Relaxed structures: CeCu2Si2

One point defect at a time was put into CeCu2Si2: Cu vacancy; Ce vacancy; Cu-on-Ce antisite. The perfect cell has 25 atoms. Its lattice was held, and the atoms relaxed.

A neutral Cu vacancy in CeCu2Si2 (I4/mmm), 25-atom cell, relaxed in r2SCAN (VASP):
{"group": "I-4", "cell": {"a": 9.093, "c": 9.748}, "sites": [["Ce", "2b", 0, 0, 0.5], ["Ce", "8g", 0.0992, 0.6978, 0.9936], ["Cu", "2c", 0, 0.5, 0.25], ["Cu", "8g", 0.0981, 0.2022, 0.2504], ["Cu", "8g", 0.1021, 0.1984, 0.7507], ["Si", "4e", 0, 0, 0.121], ["Si", "8g", 0.0981, 0.6971, 0.6254], ["Si", "8g", 0.0997, 0.6994, 0.3821]]}

A neutral Cu vacancy in CeCu2Si2 (I4/mmm), 25-atom cell, relaxed in PBEsol (VASP):
{"group": "I-4", "cell": {"a": 9.018, "c": 9.709}, "sites": [["Ce", "2b", 0, 0, 0.5], ["Ce", "8g", 0.0999, 0.6991, 0.9953], ["Cu", "2c", 0, 0.5, 0.25], ["Cu", "8g", 0.1, 0.2018, 0.2509], ["Cu", "8g", 0.1026, 0.198, 0.7504], ["Si", "4e", 0, 0, 0.1213], ["Si", "8g", 0.0957, 0.6929, 0.6273], ["Si", "8g", 0.099, 0.6993, 0.3829]]}

A neutral Ce vacancy in CeCu2Si2 (I4/mmm), 25-atom cell, relaxed in r2SCAN (VASP):
{"group": "I4/m", "cell": {"a": 9.093, "c": 9.748}, "sites": [["Ce", "8h", 0.102, 0.6991, 0.5], ["Cu", "4d", 0, 0.5, 0.25], ["Cu", "16i", 0.098, 0.1984, 0.2499], ["Si", "4e", 0, 0, 0.3802], ["Si", "16i", 0.0999, 0.7018, 0.1209]]}

A neutral Ce vacancy in CeCu2Si2 (I4/mmm), 25-atom cell, relaxed in PBEsol (VASP):
{"group": "I4/m", "cell": {"a": 9.018, "c": 9.709}, "sites": [["Ce", "8h", 0.1013, 0.6995, 0.5], ["Cu", "4d", 0, 0.5, 0.25], ["Cu", "16i", 0.0987, 0.1989, 0.2501], ["Si", "4e", 0, 0, 0.38], ["Si", "16i", 0.0996, 0.7018, 0.1211]]}

A neutral Cu-on-Ce antisite in CeCu2Si2 (I4/mmm), 25-atom cell, relaxed in r2SCAN (VASP):
25
Lattice="-2.0332 6.0995 4.8741 -6.0995 -2.0332 4.8741 6.0995 2.0332 4.8741" pbc="T T T"
Cu -2.064 -0.004 2.432
Cu -0.056 1.99 2.41
Si -0.05 0.001 3.708
Ce -2.104 2.03 4.873
Ce 1.975 2.046 4.873
Si -0.05 0.001 6.037
Si -4.119 4.083 6.048
Si -4.112 0.006 6.062
Si 4.019 4.047 6.053
Si -0.071 4.054 6.058
Cu -2.064 -0.004 7.313
Cu -0.056 1.99 7.335
Cu -4.14 2.054 7.32
Cu -2.102 4.089 7.297
Cu 1.959 4.088 7.299
Cu -0.074 6.088 7.313
Si -6.17 2.021 8.562
Si -2.08 2.014 8.566
Si 1.988 2.039 8.558
Si 1.98 6.116 8.572
Ce -0.061 4.045 9.747
Cu -6.963 4.076 9.747
Ce -4.057 4.064 9.747
Cu -2.102 4.089 12.196
Cu -0.074 6.088 12.18

A neutral Cu-on-Ce antisite in CeCu2Si2 (I4/mmm), 25-atom cell, relaxed in PBEsol (VASP):
25
Lattice="-2.0164 6.0493 4.8544 -6.0493 -2.0164 4.8544 6.0493 2.0164 4.8544" pbc="T T T"
Cu -2.047 -0.004 2.421
Cu -0.053 1.974 2.397
Si -0.048 -0.001 3.692
Ce -2.084 2.009 4.853
Ce 1.953 2.028 4.853
Si -4.072 0.012 6.038
Si -0.048 -0.001 6.014
Si -4.086 4.049 6.025
Si -0.065 4.015 6.035
Si 3.985 4.015 6.03
Cu -2.047 -0.004 7.285
Cu -4.103 2.039 7.289
Cu -0.053 1.974 7.309
Cu -2.082 4.051 7.267
Cu 1.947 4.055 7.271
Cu -0.069 6.04 7.279
Si -6.114 1.998 8.525
Si -2.064 1.999 8.53
Si 1.977 2.028 8.522
Si 1.964 6.066 8.536
Cu -6.948 4.045 9.707
Ce -4.028 4.03 9.707
Ce -0.058 4.018 9.707
Cu -2.082 4.051 12.148
Cu -0.069 6.04 12.136
